Relaxed structures: GaBCO

In a sheet of GaBCO, every Ga atom was replaced by Sc or In. Each began in the structure of GaBCO, and the atoms and the in-plane lattice relaxed within its symmetry.

A sheet of InBCO, relaxed in PBEsol (Quantum ESPRESSO):
4
Lattice="2.9788 0 0 -1.4894 2.5797 0 0 0 16.123" pbc="T T F"
B 0 0 6.428
C 1.489 0.86 6.491
In 1.489 0.86 8.729
O 0 0 9.808

A sheet of ScBCO, held on the lattice of GaBCO, relaxed in PBEsol (Quantum ESPRESSO):
4
Lattice="2.856 0 0 -1.428 2.4734 0 0 0 15.8779" pbc="T T F"
B 0 0 6.443
C 1.428 0.824 6.451
Sc 1.428 0.824 8.653
O 0 0 9.59
